Relaxed structures: TiNb5Ir2

In TiNb5Ir2, every Ti atom was replaced by Zr or Ta. Each began in the structure of TiNb5Ir2, and the atoms and the lattice relaxed within its symmetry.

TiNb5Ir2 (P-4m2), relaxed in PBEsol (VASP):
{"group": "P-4m2", "cell": {"a": 5.091, "c": 5.064}, "sites": [["Ir", "2g", 0, 0.5, 0.2506], ["Nb", "1d", 0, 0, 0.5], ["Nb", "4k", 0.2496, 0.5, 0.7534], ["Ti", "1a", 0, 0, 0]]}

TiNb5Ir2 (P-4m2), relaxed in N12 (VASP):
{"group": "P-4m2", "cell": {"a": 5.101, "c": 5.074}, "sites": [["Ir", "2g", 0, 0.5, 0.2512], ["Nb", "1d", 0, 0, 0.5], ["Nb", "4k", 0.2494, 0.5, 0.7537], ["Ti", "1a", 0, 0, 0]]}

ZrNb5Ir2 (P-4m2), relaxed in PBEsol (VASP):
{"group": "P-4m2", "cell": {"a": 5.143, "c": 5.153}, "sites": [["Ir", "2g", 0, 0.5, 0.2539], ["Nb", "1d", 0, 0, 0.5], ["Nb", "4k", 0.2515, 0.5, 0.7499], ["Zr", "1a", 0, 0, 0]]}

ZrNb5Ir2 (P-4m2), relaxed in N12 (VASP):
{"group": "P-4m2", "cell": {"a": 5.151, "c": 5.172}, "sites": [["Ir", "2g", 0, 0.5, 0.2544], ["Nb", "1d", 0, 0, 0.5], ["Nb", "4k", 0.2512, 0.5, 0.75], ["Zr", "1a", 0, 0, 0]]}

TaNb5Ir2 (P-4m2), relaxed in PBEsol (VASP):
{"group": "P-4m2", "cell": {"a": 5.102, "c": 5.128}, "sites": [["Ir", "2g", 0, 0.5, 0.2484], ["Nb", "1d", 0, 0, 0.5], ["Nb", "4k", 0.2496, 0.5, 0.7502], ["Ta", "1a", 0, 0, 0]]}

TaNb5Ir2 (P-4m2), relaxed in N12 (VASP):
{"group": "P-4m2", "cell": {"a": 5.111, "c": 5.136}, "sites": [["Ir", "2g", 0, 0.5, 0.2478], ["Nb", "1d", 0, 0, 0.5], ["Nb", "4k", 0.2497, 0.5, 0.7503], ["Ta", "1a", 0, 0, 0]]}
